Relaxed structures: YCo2B2

In YCo2B2, a fraction x of the Co atoms was replaced by Fe. Every composition used one cell of 10 atoms with 4 of these sites, and the atoms and the lattice relaxed.

YCo2B2 (Fmmm), relaxed in PBEsol (VASP):
{"group": "Fmmm", "cell": {"a": 4.964, "b": 4.965, "c": 9.264}, "sites": [["B", "8i", 0, 0, 0.3502], ["Co", "8f", 0.25, 0.25, 0.25], ["Y", "4a", 0, 0, 0]]}

YFeCoB2 (I-4m2), relaxed in PBEsol (VASP):
{"group": "I-4m2", "cell": {"a": 3.576, "c": 9.143}, "sites": [["B", "4e", 0, 0, 0.3413], ["Co", "2d", 0, 0.5, 0.75], ["Fe", "2c", 0, 0.5, 0.25], ["Y", "2a", 0, 0, 0]]}

YFe2B2 (I4/mmm), spin-polarized, relaxed in PBEsol (VASP):
{"group": "I4/mmm", "cell": {"a": 3.569, "c": 9.292}, "sites": [["B", "4e", 0, 0, 0.3437], ["Fe", "4d", 0, 0.5, 0.25], ["Y", "2a", 0, 0, 0]]}
